Relaxed structures: RbVCl3

In RbVCl3, every Cl atom was replaced by F or Br. Each began in the structure of RbVCl3, and the atoms and the lattice relaxed within its symmetry.

RbVCl3 (P63/mmc), spin-polarized, relaxed in PBEsol (SIESTA) (doubtful: the run may have ended in a false, metastable or unconverged electronic or spin state):
{"group": "P6_3/mmc", "cell": {"a": 6.894, "c": 5.725}, "sites": [["Cl", "6h", 0.1637, 0.3275, 0.25], ["Rb", "2d", "1/3", "2/3", 0.75], ["V", "2a", 0, 0, 0]]}

RbVF3 (P63/mmc), spin-polarized, unstable to distortion according to a learned potential, relaxed in PBE (VASP):
{"group": "P6_3/mmc", "cell": {"a": 6.059, "c": 5.702}, "sites": [["F", "6h", 0.1462, 0.2924, 0.25], ["Rb", "2d", "1/3", "2/3", 0.75], ["V", "2a", 0, 0, 0]]}

RbVF3 (P63/mmc), spin-polarized, unstable to distortion according to a learned potential, relaxed in PBEsol (SIESTA) (doubtful: it relaxed to a cell whose proportions differ from the given one's by over 8%):
{"group": "P6_3/mmc", "cell": {"a": 5.925, "c": 5.043}, "sites": [["F", "6h", 0.1578, 0.3156, 0.25], ["Rb", "2d", "1/3", "2/3", 0.75], ["V", "2a", 0, 0, 0]]}

RbVBr3 (P63/mmc), spin-polarized, relaxed in PBE (VASP):
{"group": "P6_3/mmc", "cell": {"a": 7.551, "c": 6.534}, "sites": [["Br", "6h", 0.1592, 0.3184, 0.25], ["Rb", "2d", "1/3", "2/3", 0.75], ["V", "2a", 0, 0, 0]]}

RbVBr3 (P63/mmc), spin-polarized, relaxed in PBEsol (SIESTA) (doubtful: the run may have ended in a false, metastable or unconverged electronic or spin state):
{"group": "P6_3/mmc", "cell": {"a": 7.281, "c": 5.98}, "sites": [["Br", "6h", 0.1659, 0.3317, 0.25], ["Rb", "2d", "1/3", "2/3", 0.75], ["V", "2a", 0, 0, 0]]}

RbVBr3 (P63/mmc), held on the lattice of RbVCl3, spin-polarized, relaxed in PBE (VASP):
{"group": "P6_3/mmc", "cell": {"a": 7.148, "c": 6.243}, "sites": [["Br", "6h", 0.1678, 0.3355, 0.25], ["Rb", "2d", "1/3", "2/3", 0.75], ["V", "2a", 0, 0, 0]]}

RbVBr3 (P63/mmc), held on the lattice of RbVCl3, spin-polarized, relaxed in PBEsol (SIESTA) (doubtful: the run may have ended in a false, metastable or unconverged electronic or spin state):
{"group": "P6_3/mmc", "cell": {"a": 6.908, "c": 5.67}, "sites": [["Br", "6h", 0.1734, 0.3468, 0.25], ["Rb", "2d", "1/3", "2/3", 0.75], ["V", "2a", 0, 0, 0]]}
